Relaxed structures: Au2CuSn

Films of Au2CuSn with (110) faces were cut to different thicknesses. Each has the bulk's composition, and bare surfaces. The in-plane lattice was held at the bulk's, and all atoms relaxed.

Au2CuSn (P4mm), relaxed in PBEsol (GPAW):
{"group": "P4mm", "cell": {"a": 3.518, "c": 5.626}, "sites": [["Au", "1a", 0, 0, 0.0206], ["Au", "1b", 0.5, 0.5, 0.7492], ["Cu", "1b", 0.5, 0.5, 0.2297], ["Sn", "1a", 0, 0, 0.5005]]}

The (110) surface of Au2CuSn (P4mm), 5.0 Å film, relaxed in PBEsol (GPAW):
8
Lattice="4.9744 0.0001 0 -0.0001 5.6266 0 0 0 15.5127" pbc="T T F"
Sn 2.487 2.856 6.374
Au 2.487 0.101 6.465
Au 0 4.152 6.486
Cu 0 1.33 6.698
Cu 2.487 1.33 8.814
Au 0 0.101 9.047
Au 2.487 4.153 9.027
Sn 0 2.856 9.138

The (110) surface of Au2CuSn (P4mm), 7.5 Å film, relaxed in PBEsol (GPAW):
12
Lattice="4.9744 0.0001 0 -0.0001 5.6266 0 0 0 18.0253" pbc="T T F"
Sn 2.487 2.872 6.327
Au 0 4.193 6.472
Au 2.487 0.148 6.648
Cu 0 1.303 6.672
Au 0 0.053 9.013
Cu 2.487 1.363 9.013
Sn 0 2.788 9.013
Au 2.487 4.084 9.013
Au 2.487 0.148 11.378
Cu 0 1.303 11.353
Au 0 4.193 11.553
Sn 2.487 2.872 11.698

The (110) surface of Au2CuSn (P4mm), 10.1 Å film, relaxed in PBEsol (GPAW):
16
Lattice="4.9744 0.0001 0 -0.0001 5.6266 0 0 0 20.5379" pbc="T T F"
Sn 2.487 2.893 6.365
Au 0 4.221 6.443
Au 2.487 0.167 6.601
Cu 0 1.269 6.722
Cu 2.487 1.325 8.995
Sn 0 2.806 8.966
Au 2.487 4.114 8.986
Au 0 0.087 9.16
Au 2.487 0.087 11.378
Cu 0 1.325 11.542
Sn 2.487 2.806 11.572
Au 0 4.114 11.552
Cu 2.487 1.269 13.816
Au 0 0.167 13.937
Au 2.487 4.221 14.095
Sn 0 2.893 14.173
